Relaxed structures: MoVSe4

In MoVSe4, a fraction x of the V atoms was replaced by Nb. Every composition used one cell of 12 atoms with 2 of these sites, and the atoms and the lattice relaxed.

MoVSe4 (Pmma), relaxed in r2SCAN+D3(BJ) (our DFT code):
{"group": "Pmma", "cell": {"a": 12.715, "b": 3.304, "c": 5.75}, "sites": [["Mo", "2e", 0.25, 0, 0.3374], ["Se", "4i", 0.1246, 0, 0.6759], ["Se", "4j", 0.1229, 0.5, 0.164], ["V", "2f", 0.25, 0.5, 0.8342]]}

MoVSe4 (Pmma), relaxed in rVV10 (our DFT code):
{"group": "Pmma", "cell": {"a": 12.83, "b": 3.36, "c": 5.842}, "sites": [["Mo", "2e", 0.25, 0, 0.3361], ["Se", "4i", 0.1238, 0, 0.6762], ["Se", "4j", 0.1211, 0.5, 0.1649], ["V", "2f", 0.25, 0.5, 0.8374]]}

MoVSe4 (Pmma), relaxed in BEEF-vdW (VASP):
{"group": "Pmma", "cell": {"a": 13.418, "b": 3.34, "c": 5.803}, "sites": [["Mo", "2e", 0.25, 0, 0.3371], ["Se", "4i", 0.1301, 0, 0.6782], ["Se", "4j", 0.1269, 0.5, 0.1672], ["V", "2f", 0.25, 0.5, 0.8405]]}

MoVSe4 (Pmma), relaxed in HSE06+D3(BJ) (our DFT code):
{"group": "Pmma", "cell": {"a": 12.244, "b": 3.235, "c": 5.597}, "sites": [["Mo", "2e", 0.25, 0, 0.3442], ["Se", "4i", 0.1176, 0, 0.6762], ["Se", "4j", 0.1198, 0.5, 0.1611], ["V", "2f", 0.25, 0.5, 0.825]]}

Mo2NbVSe8 (Pmm2), spin-polarized, relaxed in rVV10 (our DFT code):
{"group": "Pmm2", "cell": {"a": 3.398, "b": 12.878, "c": 5.908}, "sites": [["Mo", "1a", 0, 0, 0.6664], ["Mo", "1b", 0, 0.5, 0.3388], ["Nb", "1d", 0.5, 0.5, 0.8294], ["Se", "2g", 0, 0.1252, 0.3268], ["Se", "2g", 0, 0.3664, 0.6643], ["Se", "2h", 0.5, 0.1274, 0.8369], ["Se", "2h", 0.5, 0.3702, 0.1716], ["V", "1c", 0.5, 0, 0.1664]]}

Mo2NbVSe8 (Pmm2), spin-polarized, relaxed in BEEF-vdW (VASP):
{"group": "Pmm2", "cell": {"a": 3.378, "b": 13.467, "c": 5.873}, "sites": [["Mo", "1a", 0, 0, 0.6681], ["Mo", "1b", 0, 0.5, 0.3378], ["Nb", "1d", 0.5, 0.5, 0.8272], ["Se", "2g", 0, 0.1193, 0.3286], ["Se", "2g", 0, 0.3729, 0.6629], ["Se", "2h", 0.5, 0.1214, 0.8379], ["Se", "2h", 0.5, 0.3766, 0.17], ["V", "1c", 0.5, 0, 0.1682]]}

Mo2NbVSe8 (Pmm2), spin-polarized, relaxed in HSE06+D3(BJ) (our DFT code):
{"group": "Pmm2", "cell": {"a": 3.272, "b": 12.323, "c": 5.71}, "sites": [["Mo", "1a", 0, 0, 0.6684], ["Mo", "1b", 0, 0.5, 0.3411], ["Nb", "1d", 0.5, 0.5, 0.8259], ["Se", "2g", 0, 0.1286, 0.328], ["Se", "2g", 0, 0.3617, 0.6632], ["Se", "2h", 0.5, 0.1311, 0.8359], ["Se", "2h", 0.5, 0.3676, 0.1719], ["V", "1c", 0.5, 0, 0.1665]]}

MoNbSe4 (Pmma), relaxed in r2SCAN+D3(BJ) (our DFT code):
{"group": "Pmma", "cell": {"a": 12.829, "b": 3.386, "c": 5.865}, "sites": [["Mo", "2e", 0.25, 0, 0.3403], ["Nb", "2f", 0.25, 0.5, 0.8282], ["Se", "4i", 0.1191, 0, 0.6646], ["Se", "4j", 0.1233, 0.5, 0.1723]]}

MoNbSe4 (Pmma), relaxed in BEEF-vdW (VASP):
{"group": "Pmma", "cell": {"a": 13.536, "b": 3.416, "c": 5.919}, "sites": [["Mo", "2e", 0.25, 0, 0.3391], ["Nb", "2f", 0.25, 0.5, 0.829], ["Se", "4i", 0.1246, 0, 0.6646], ["Se", "4j", 0.128, 0.5, 0.172]]}

MoNbSe4 (Pmma), relaxed in HSE06+D3(BJ) (our DFT code):
{"group": "Pmma", "cell": {"a": 12.34, "b": 3.315, "c": 5.725}, "sites": [["Mo", "2e", 0.25, 0, 0.3437], ["Nb", "2f", 0.25, 0.5, 0.8235], ["Se", "4i", 0.1124, 0, 0.6644], ["Se", "4j", 0.1191, 0.5, 0.1711]]}
